Trigonal Ga2BSbAs2 from first principles

Ga2BSbAs2 was derived from Ga2AlPAs2 (P3m1; itself made from GaAs by substitution) by replacing P by Sb, then replacing Al by B.

The geometry is from r2SCAN (our DFT code, 500 eV cutoff) under symmetry constraints. Single-point runs followed with mBJ (VASP). Values from PBEsol (our DFT code) follow a separate relaxation.

Computing times, on virtual CPUs of a shared Intel Xeon (Granite Rapids) server
Method | k-points | One run
r2SCAN (our DFT code) | 7×7×3 | 54 s on 1 CPU
r2SCAN (VASP) | 7×7×3 | not given
PBEsol (our DFT code) | 7×7×3 | 29 s on 1 CPU
mBJ (VASP) | 7×7×3 | not given
One run is the wall time to compute the 6-atom cell from scratch, at fixed geometry with those k-points, plus any analysis of its bands, orbitals and charges, which differs between methods.

The hardness isn't simulated, but is estimated as 0.151 times the shear modulus, by Teter's empirical rule. In tests on known covalent crystals, that was typically within 20% of the measured hardness, and at times 50% off. It leaves out the hardening of real samples by alloying, dopants and other defects.

Property | r2SCAN | mBJ | PBEsol
Band gap (eV) | 1.00 | 1.32 | 0.70
Formation energy (eV/atom) | −0.157 | n/a | −0.046
Volume per atom (Å³) | 21.24 | n/a | 21.04
Bulk modulus (GPa) | n/a | n/a | 78
Vickers hardness estimate (GPa) | n/a | n/a | 7.9
Harmonic-mean electron mass (m_e) | 0.199 | 0.224 | 0.198

In r2SCAN the gap is nearly direct; the valence edge is mainly As p and Sb p.

At 0 K, r2SCAN finds no imaginary vibration at the zone centre.

The crystal is trigonal (P3m1). Its primitive cell in JSON:
{"lattice_angstrom": [[0.0, -3.3812, 1.9521], [0.0, 3.3812, 1.9521], [-9.6536, 0.0, 0.0]], "species": ["B", "Sb", "Ga", "Ga", "As", "As"], "fractional": [[0.0, 0.0, 0.016], [0.3333, 0.6667, 0.9398], [0.6667, 0.3333, 0.3222], [0.3333, 0.6667, 0.6654], [0.0, 0.0, 0.2318], [0.6667, 0.3333, 0.5749]]}